Monoclinic Hf4S7Te from first principles

This crystal was built from Mo4S7Te (Pm; itself made from MoS2 by substitution) by replacing Mo by Hf.

How was it computed?
Structure relaxed by PBE+D3(BJ) in the program VASP.

Computing times, on virtual CPUs of a shared server
Method | k-points | One run
PBE+D3(BJ) (VASP) | 6×11×3 | 2.4 min on 4 CPUs
One run is the wall time to compute the 12-atom cell from scratch, at fixed geometry with those k-points, plus any analysis of its bands, orbitals and charges, which differs between methods.

The density of states is a broadened average over interpolated bands, and can be 20% or more from the value at the Fermi level itself. The formation energy's elemental references include the S8 molecule.

Where are the atoms?
data_Hf4S7Te
_symmetry_space_group_name_H-M 'Pm'
_symmetry_Int_Tables_number 6
_cell_length_a 6.149
_cell_length_b 3.491
_cell_length_c 12.518
_cell_angle_alpha 90
_cell_angle_beta 90.09
_cell_angle_gamma 90
loop_
_atom_site_label
_atom_site_fract_x
_atom_site_fract_y
_atom_site_fract_z
S1 0.1732 0.5 0.3796
S2 0.3299 0 0.6109
S3 0.1641 0.5 0.1302
S4 0.3335 0 0.8618
S5 0.664 0 0.3841
S6 0.8389 0.5 0.6171
S7 0.6718 0 0.1356
Hf1 0.1697 0.5 0.7401
Hf2 0.3358 0 0.2499
Hf3 0.6546 0 0.7271
Hf4 0.8363 0.5 0.2653
Te1 0.8281 0.5 0.8982

What does the calculation predict?
Method | Formation energy (eV/atom) | Volume per atom (Å³) | Density of states within 0.4 eV of E_F (states/eV per atom)
PBE+D3(BJ) | −1.382 | 22.40 | 0.25

It has no band gap in PBE+D3(BJ), and the states at the Fermi level are mainly Hf d and S p.